Crystal record: W4Ru5Al (P4/mmm)

This crystal was derived from Ta4Ru5Al (P4/mmm) by replacing Ta by W.

How was it computed?
VASP relaxed the cell in r2SCAN, with PBE PAW potentials (Al, Ru_pv, W_sv), a 450 eV cutoff, Gaussian smearing of 0.1 eV. A copy was also relaxed with the machine-learned potential PET-OMat-S and BEEF-vdW (VASP).

Computing times, on virtual CPUs of a shared AMD EPYC server
Method | k-points | One run
r2SCAN (VASP) | 11×11×2 | 5.9 min on 4 CPUs
BEEF-vdW (VASP) | 11×11×2 | 3.9 min on 2 CPUs
rSCAN (VASP) | 11×11×2 | 11 min on 1 CPU
PET-OMat-S | n/a | under 1 s on 1 CPU
One run is the wall time to compute the 10-atom cell from scratch, at fixed geometry with those k-points, plus any analysis of its bands, orbitals and charges, which differs between methods.

BEEF-vdW is a GGA with nonlocal correlation for dispersion forces, fitted with surface chemistry in mind. The density of states is a broadened average over interpolated bands, and can be 20% or more from the value at the Fermi level itself.

Where are the atoms?
The crystal is tetragonal (P4/mmm). Its primitive cell in extended XYZ format, in Å:
10
Lattice="2.8617 0 0 0 2.8617 0 0 0 17.701" pbc="T T T"
Al 0 0 8.85
Ru 1.431 1.431 0
Ru 1.431 1.431 3.669
Ru 1.431 1.431 14.032
Ru 1.431 1.431 7.26
Ru 1.431 1.431 10.441
W 0 0 1.839
W 0 0 15.862
W 0 0 5.527
W 0 0 12.174

What does the calculation predict?
Property | r2SCAN | PET-OMat-S | BEEF-vdW
Volume per atom (Å³) | 14.50 | 14.73 | 14.80
Bulk modulus (GPa) | n/a | 273 | n/a
Density of states at E_F (states/eV per atom) | 0.82 | n/a | 0.90

It has no band gap in r2SCAN, and the states at the Fermi level are mainly Ru d and W d.

What is known of its stability?
At 0 K, PET-OMat-S finds no imaginary vibration in a supercell of 40 atoms.